Relaxed structures: Hf3Mo2Pd

Films of Hf3Mo2Pd with (010) faces were cut to different thicknesses. Each has the bulk's composition, and bare surfaces. Indices refer to the conventional cell of the ordered crystal (Cmmm). On the cubic axes of the simpler crystal in which Mo and Pd aren't told apart, (010) is of the type {110}. The in-plane lattice was held at the bulk's, and all atoms relaxed.

The (010) surface of Hf3Mo2Pd (Cmmm), 6.9 Å film, relaxed in r2SCAN:
6
Lattice="3.3017 0 0 0 4.7475 0 0 0 17.6542" pbc="T T F"
Hf 0 0 6.542
Mo 1.651 2.374 6.584
Pd 1.651 0 8.827
Hf 0 2.374 8.827
Hf 0 0 11.112
Mo 1.651 2.374 11.07

The (010) surface of Hf3Mo2Pd (Cmmm), 6.9 Å film, relaxed in PBEsol:
6
Lattice="3.2881 0 0 0 4.6746 0 0 0 17.6542" pbc="T T F"
Hf 0 0 6.545
Mo 1.644 2.337 6.614
Pd 1.644 0 8.827
Hf 0 2.337 8.827
Mo 1.644 2.337 11.04
Hf 0 0 11.109

The (010) surface of Hf3Mo2Pd (Cmmm), 13.7 Å film, relaxed in r2SCAN:
12
Lattice="3.3017 0 0 0 4.7475 0 0 0 24.5172" pbc="T T F"
Hf 0 0 6.536
Mo 1.651 2.374 6.584
Pd 1.651 0 8.79
Hf 0 2.374 8.813
Mo 1.651 2.374 11.086
Hf 0 0 11.176
Hf 0 2.374 13.342
Mo 1.651 0 13.431
Hf 0 0 15.704
Pd 1.651 2.374 15.727
Mo 1.651 0 17.933
Hf 0 2.374 17.982

The (010) surface of Hf3Mo2Pd (Cmmm), 13.7 Å film, relaxed in PBEsol:
12
Lattice="3.2881 0 0 0 4.6746 0 0 0 24.5172" pbc="T T F"
Hf 0 0 6.555
Mo 1.644 2.337 6.637
Pd 1.644 0 8.809
Hf 0 2.337 8.835
Mo 1.644 2.337 11.096
Hf 0 0 11.165
Mo 1.644 0 13.422
Hf 0 2.337 13.352
Hf 0 0 15.682
Pd 1.644 2.337 15.708
Mo 1.644 0 17.881
Hf 0 2.337 17.962

The (010) surface of Hf3Mo2Pd (Cmmm), 20.6 Å film, relaxed in r2SCAN:
18
Lattice="3.3017 0 0 0 4.7475 0 0 0 31.3802" pbc="T T F"
Hf 0 0 6.517
Mo 1.651 2.374 6.562
Pd 1.651 0 8.769
Hf 0 2.374 8.785
Mo 1.651 2.374 11.065
Hf 0 0 11.151
Hf 0 2.374 13.337
Mo 1.651 0 13.419
Hf 0 0 15.69
Pd 1.651 2.374 15.69
Mo 1.651 0 17.961
Hf 0 2.374 18.043
Hf 0 0 20.229
Mo 1.651 2.374 20.315
Pd 1.651 0 22.611
Hf 0 2.374 22.595
Mo 1.651 2.374 24.818
Hf 0 0 24.864

The (010) surface of Hf3Mo2Pd (Cmmm), 20.6 Å film, relaxed in PBEsol:
18
Lattice="3.2881 0 0 0 4.6746 0 0 0 31.3802" pbc="T T F"
Hf 0 0 6.564
Mo 1.644 2.337 6.644
Pd 1.644 0 8.814
Hf 0 2.337 8.831
Mo 1.644 2.337 11.097
Hf 0 0 11.167
Mo 1.644 0 13.434
Hf 0 2.337 13.364
Hf 0 0 15.69
Pd 1.644 2.337 15.69
Mo 1.644 0 17.946
Hf 0 2.337 18.016
Hf 0 0 20.213
Mo 1.644 2.337 20.283
Hf 0 2.337 22.549
Pd 1.644 0 22.566
Mo 1.644 2.337 24.737
Hf 0 0 24.816
